Relaxed structures: Ti2SiGe

The amount of Sb in Ti2SiGe was varied, by putting it in place of one Si atom in cells of 32 and 16 atoms. In each cell the atoms and the lattice relaxed.

Ti2SiGe (Pmma), relaxed in TPSS (VASP):
{"group": "Pmma", "cell": {"a": 6.475, "b": 3.508, "c": 6.07}, "sites": [["Ge", "2f", 0.25, 0.5, 0.8336], ["Si", "2e", 0.25, 0, 0.3332], ["Ti", "2a", 0, 0, 0], ["Ti", "2d", 0, 0.5, 0.5]]}

Sb substituting for Si in Ti2SiGe (Pmma), 12.5% Sb, relaxed in r2SCAN (VASP):
{"group": "Fmm2", "cell": {"a": 12.723, "b": 14.409, "c": 12.45}, "sites": [["Ge", "8c", 0, 0.1256, 0.457], ["Ge", "8c", 0, 0.1261, 0.9593], ["Ge", "16e", 0.2498, 0.1241, 0.7918], ["Sb", "4a", 0, 0, 0.7101], ["Si", "4a", 0, 0, 0.2088], ["Si", "8b", 0.25, 0.25, 0.0371], ["Si", "8c", 0, 0.2478, 0.2072], ["Si", "8d", 0.247, 0, 0.5462], ["Ti", "8d", 0.1249, 0, 0.3756], ["Ti", "8d", 0.1296, 0, 0.8853], ["Ti", "16e", 0.1247, 0.2499, 0.3727], ["Ti", "16e", 0.1258, 0.1246, 0.1252], ["Ti", "16e", 0.128, 0.1314, 0.6217]]}

Sb substituting for Si in Ti2SiGe (Pmma), 12.5% Sb, relaxed in PBEsol (VASP):
{"group": "Fmm2", "cell": {"a": 12.883, "b": 14.048, "c": 12.186}, "sites": [["Ge", "8c", 0, 0.1256, 0.4578], ["Ge", "8c", 0, 0.1263, 0.9598], ["Ge", "16e", 0.2499, 0.1237, 0.792], ["Sb", "4a", 0, 0, 0.7108], ["Si", "4a", 0, 0, 0.209], ["Si", "8b", 0.25, 0.25, 0.0352], ["Si", "8c", 0, 0.2473, 0.2066], ["Si", "8d", 0.2466, 0, 0.5468], ["Ti", "8d", 0.125, 0, 0.3762], ["Ti", "8d", 0.1301, 0, 0.8858], ["Ti", "16e", 0.1241, 0.2499, 0.372], ["Ti", "16e", 0.1267, 0.1246, 0.1249], ["Ti", "16e", 0.1285, 0.1317, 0.6221]]}

Sb substituting for Si in Ti2SiGe (Pmma), 12.5% Sb, relaxed in LDA (CP2K):
{"group": "Fmm2", "cell": {"a": 12.776, "b": 13.924, "c": 12.067}, "sites": [["Ge", "8c", 0, 0.1257, 0.4576], ["Ge", "8c", 0, 0.1262, 0.96], ["Ge", "16e", 0.2499, 0.1239, 0.2921], ["Sb", "4a", 0, 0, 0.7105], ["Si", "4a", 0, 0, 0.209], ["Si", "8b", 0.25, 0.25, 0.0354], ["Si", "8c", 0, 0.2473, 0.2066], ["Si", "8d", 0.2469, 0, 0.5465], ["Ti", "8d", 0.125, 0, 0.3762], ["Ti", "8d", 0.13, 0, 0.8853], ["Ti", "16e", 0.124, 0.2499, 0.8721], ["Ti", "16e", 0.1267, 0.1247, 0.125], ["Ti", "16e", 0.1285, 0.1315, 0.6221]]}

Sb substituting for Si in Ti2SiGe (Pmma), 25% Sb, relaxed in r2SCAN (VASP):
{"group": "Fmm2", "cell": {"a": 7.299, "b": 12.67, "c": 12.573}, "sites": [["Ge", "8b", 0.25, 0.25, 0.4583], ["Ge", "8d", 0.2498, 0, 0.2924], ["Sb", "4a", 0, 0, 0.0418], ["Si", "4a", 0, 0, 0.5413], ["Si", "8c", 0, 0.2439, 0.2078], ["Ti", "8c", 0, 0.1241, 0.376], ["Ti", "8c", 0, 0.13, 0.8675], ["Ti", "16e", 0.2369, 0.1286, 0.6282]]}

Sb substituting for Si in Ti2SiGe (Pmma), 25% Sb, relaxed in PBEsol (VASP):
{"group": "Fmm2", "cell": {"a": 7.128, "b": 12.816, "c": 12.297}, "sites": [["Ge", "8b", 0.25, 0.25, 0.4582], ["Ge", "8d", 0.2496, 0, 0.2921], ["Sb", "4a", 0, 0, 0.0418], ["Si", "4a", 0, 0, 0.5416], ["Si", "8c", 0, 0.2437, 0.2082], ["Ti", "8c", 0, 0.1241, 0.3761], ["Ti", "8c", 0, 0.1304, 0.8676], ["Ti", "16e", 0.2374, 0.1295, 0.6281]]}

Sb substituting for Si in Ti2SiGe (Pmma), 25% Sb, relaxed in TPSS (VASP):
{"group": "Fmm2", "cell": {"a": 7.195, "b": 12.862, "c": 12.364}, "sites": [["Ge", "8b", 0.25, 0.25, 0.4579], ["Ge", "8d", 0.2498, 0, 0.2925], ["Sb", "4a", 0, 0, 0.0421], ["Si", "4a", 0, 0, 0.5416], ["Si", "8c", 0, 0.2435, 0.2079], ["Ti", "8c", 0, 0.124, 0.3761], ["Ti", "8c", 0, 0.1306, 0.8674], ["Ti", "16e", 0.2367, 0.1295, 0.6282]]}

Sb substituting for Si in Ti2SiGe (Pmma), 25% Sb, relaxed in LDA (CP2K):
{"group": "Fmm2", "cell": {"a": 7.051, "b": 12.724, "c": 12.184}, "sites": [["Ge", "8b", 0.25, 0.25, 0.458], ["Ge", "8d", 0.2499, 0, 0.2918], ["Sb", "4a", 0, 0, 0.0418], ["Si", "4a", 0, 0, 0.5419], ["Si", "8c", 0, 0.2441, 0.2086], ["Ti", "8c", 0, 0.1238, 0.3761], ["Ti", "8c", 0, 0.1302, 0.8678], ["Ti", "16e", 0.2378, 0.1296, 0.628]]}
